Relaxed structures: Hf2TiSSe5

Biaxial strain was applied to Hf2TiSSe5 in the (0001) plane. Positive strain is tensile. The atoms and the rest of the lattice relaxed, so that the only stress is the imposed one.

Hf2TiSSe5 (P3m1), relaxed in rev-vdW-DF2 (VASP):
{"group": "P3m1", "cell": {"a": 3.648, "c": 18.194}, "sites": [["Hf", "1b", "1/3", "2/3", 0.3352], ["Hf", "1b", "1/3", "2/3", 0.9914], ["S", "1a", 0, 0, 0.9137], ["Se", "1a", 0, 0, 0.2462], ["Se", "1a", 0, 0, 0.5869], ["Se", "1c", "2/3", "1/3", 0.0817], ["Se", "1c", "2/3", "1/3", 0.4243], ["Se", "1c", "2/3", "1/3", 0.7515], ["Ti", "1b", "1/3", "2/3", 0.6692]]}

Hf2TiSSe5 (P3m1), +0.5% biaxial strain in the (0001) plane, relaxed in HSE06+D3 (VASP):
{"group": "P3m1", "cell": {"a": 3.677, "c": 18.635}, "sites": [["Hf", "1b", "1/3", "2/3", 0.3353], ["Hf", "1b", "1/3", "2/3", 0.9919], ["S", "1a", 0, 0, 0.9176], ["Se", "1a", 0, 0, 0.2505], ["Se", "1a", 0, 0, 0.591], ["Se", "1c", "2/3", "1/3", 0.0778], ["Se", "1c", "2/3", "1/3", 0.4201], ["Se", "1c", "2/3", "1/3", 0.7468], ["Ti", "1b", "1/3", "2/3", 0.6689]]}

Hf2TiSSe5 (P3m1), +0.5% biaxial strain in the (0001) plane, relaxed in rev-vdW-DF2 (VASP):
{"group": "P3m1", "cell": {"a": 3.666, "c": 18.148}, "sites": [["Hf", "1b", "1/3", "2/3", 0.3353], ["Hf", "1b", "1/3", "2/3", 0.9913], ["S", "1a", 0, 0, 0.914], ["Se", "1a", 0, 0, 0.2464], ["Se", "1a", 0, 0, 0.5871], ["Se", "1c", "2/3", "1/3", 0.0814], ["Se", "1c", "2/3", "1/3", 0.4241], ["Se", "1c", "2/3", "1/3", 0.7512], ["Ti", "1b", "1/3", "2/3", 0.6692]]}

Hf2TiSSe5 (P3m1), +0.5% biaxial strain in the (0001) plane, relaxed in r2SCAN+D3(BJ) (VASP):
{"group": "P3m1", "cell": {"a": 3.681, "c": 18.21}, "sites": [["Hf", "1b", "1/3", "2/3", 0.3354], ["Hf", "1b", "1/3", "2/3", 0.9912], ["S", "1a", 0, 0, 0.9153], ["Se", "1a", 0, 0, 0.2487], ["Se", "1a", 0, 0, 0.589], ["Se", "1c", "2/3", "1/3", 0.0792], ["Se", "1c", "2/3", "1/3", 0.4223], ["Se", "1c", "2/3", "1/3", 0.7496], ["Ti", "1b", "1/3", "2/3", 0.6693]]}

Hf2TiSSe5 (P3m1), +1% biaxial strain in the (0001) plane, relaxed in HSE06+D3 (VASP):
{"group": "P3m1", "cell": {"a": 3.696, "c": 18.589}, "sites": [["Hf", "1b", "1/3", "2/3", 0.3353], ["Hf", "1b", "1/3", "2/3", 0.9918], ["S", "1a", 0, 0, 0.9179], ["Se", "1a", 0, 0, 0.2507], ["Se", "1a", 0, 0, 0.5913], ["Se", "1c", "2/3", "1/3", 0.0775], ["Se", "1c", "2/3", "1/3", 0.4199], ["Se", "1c", "2/3", "1/3", 0.7467], ["Ti", "1b", "1/3", "2/3", 0.669]]}

Hf2TiSSe5 (P3m1), +1% biaxial strain in the (0001) plane, relaxed in rev-vdW-DF2 (VASP):
{"group": "P3m1", "cell": {"a": 3.684, "c": 18.101}, "sites": [["Hf", "1b", "1/3", "2/3", 0.3353], ["Hf", "1b", "1/3", "2/3", 0.9913], ["S", "1a", 0, 0, 0.9142], ["Se", "1a", 0, 0, 0.2467], ["Se", "1a", 0, 0, 0.5873], ["Se", "1c", "2/3", "1/3", 0.0812], ["Se", "1c", "2/3", "1/3", 0.4239], ["Se", "1c", "2/3", "1/3", 0.751], ["Ti", "1b", "1/3", "2/3", 0.6691]]}

Hf2TiSSe5 (P3m1), +1% biaxial strain in the (0001) plane, relaxed in r2SCAN+D3(BJ) (VASP):
{"group": "P3m1", "cell": {"a": 3.7, "c": 18.166}, "sites": [["Hf", "1b", "1/3", "2/3", 0.3354], ["Hf", "1b", "1/3", "2/3", 0.9911], ["S", "1a", 0, 0, 0.9156], ["Se", "1a", 0, 0, 0.2489], ["Se", "1a", 0, 0, 0.5893], ["Se", "1c", "2/3", "1/3", 0.0789], ["Se", "1c", "2/3", "1/3", 0.422], ["Se", "1c", "2/3", "1/3", 0.7494], ["Ti", "1b", "1/3", "2/3", 0.6693]]}

Hf2TiSSe5 (P3m1), +1.5% biaxial strain in the (0001) plane, relaxed in HSE06+D3 (VASP):
{"group": "P3m1", "cell": {"a": 3.714, "c": 18.565}, "sites": [["Hf", "1b", "1/3", "2/3", 0.3353], ["Hf", "1b", "1/3", "2/3", 0.9917], ["S", "1a", 0, 0, 0.9182], ["Se", "1a", 0, 0, 0.251], ["Se", "1a", 0, 0, 0.5916], ["Se", "1c", "2/3", "1/3", 0.0772], ["Se", "1c", "2/3", "1/3", 0.4196], ["Se", "1c", "2/3", "1/3", 0.7465], ["Ti", "1b", "1/3", "2/3", 0.669]]}

Hf2TiSSe5 (P3m1), +1.5% biaxial strain in the (0001) plane, relaxed in rev-vdW-DF2 (VASP):
{"group": "P3m1", "cell": {"a": 3.703, "c": 18.047}, "sites": [["Hf", "1b", "1/3", "2/3", 0.3354], ["Hf", "1b", "1/3", "2/3", 0.9912], ["S", "1a", 0, 0, 0.9144], ["Se", "1a", 0, 0, 0.247], ["Se", "1a", 0, 0, 0.5875], ["Se", "1c", "2/3", "1/3", 0.0809], ["Se", "1c", "2/3", "1/3", 0.4238], ["Se", "1c", "2/3", "1/3", 0.7507], ["Ti", "1b", "1/3", "2/3", 0.6691]]}

Hf2TiSSe5 (P3m1), +1.5% biaxial strain in the (0001) plane, relaxed in r2SCAN+D3(BJ) (VASP):
{"group": "P3m1", "cell": {"a": 3.718, "c": 18.121}, "sites": [["Hf", "1b", "1/3", "2/3", 0.3354], ["Hf", "1b", "1/3", "2/3", 0.9911], ["S", "1a", 0, 0, 0.9158], ["Se", "1a", 0, 0, 0.2491], ["Se", "1a", 0, 0, 0.5896], ["Se", "1c", "2/3", "1/3", 0.0786], ["Se", "1c", "2/3", "1/3", 0.4218], ["Se", "1c", "2/3", "1/3", 0.7492], ["Ti", "1b", "1/3", "2/3", 0.6694]]}

Hf2TiSSe5 (P3m1), +1.5% biaxial strain in the (0001) plane, other dimensions held, relaxed in HSE06+D3 (VASP):
{"group": "P3m1", "cell": {"a": 3.714, "c": 18.678}, "sites": [["Hf", "1b", "1/3", "2/3", 0.3351], ["Hf", "1b", "1/3", "2/3", 0.9923], ["S", "1a", 0, 0, 0.9192], ["Se", "1a", 0, 0, 0.2513], ["Se", "1a", 0, 0, 0.5915], ["Se", "1c", "2/3", "1/3", 0.0773], ["Se", "1c", "2/3", "1/3", 0.419], ["Se", "1c", "2/3", "1/3", 0.7456], ["Ti", "1b", "1/3", "2/3", 0.6686]]}

Hf2TiSSe5 (P3m1), +1.5% biaxial strain in the (0001) plane, other dimensions held, relaxed in rev-vdW-DF2 (VASP):
{"group": "P3m1", "cell": {"a": 3.703, "c": 18.193}, "sites": [["Hf", "1b", "1/3", "2/3", 0.3354], ["Hf", "1b", "1/3", "2/3", 0.9913], ["S", "1a", 0, 0, 0.915], ["Se", "1a", 0, 0, 0.2476], ["Se", "1a", 0, 0, 0.588], ["Se", "1c", "2/3", "1/3", 0.0804], ["Se", "1c", "2/3", "1/3", 0.4232], ["Se", "1c", "2/3", "1/3", 0.7502], ["Ti", "1b", "1/3", "2/3", 0.6691]]}

Hf2TiSSe5 (P3m1), +1.5% biaxial strain in the (0001) plane, other dimensions held, relaxed in r2SCAN+D3(BJ) (VASP):
{"group": "P3m1", "cell": {"a": 3.718, "c": 18.253}, "sites": [["Hf", "1b", "1/3", "2/3", 0.3355], ["Hf", "1b", "1/3", "2/3", 0.9912], ["S", "1a", 0, 0, 0.9164], ["Se", "1a", 0, 0, 0.2497], ["Se", "1a", 0, 0, 0.5899], ["Se", "1c", "2/3", "1/3", 0.0782], ["Se", "1c", "2/3", "1/3", 0.4213], ["Se", "1c", "2/3", "1/3", 0.7486], ["Ti", "1b", "1/3", "2/3", 0.6692]]}
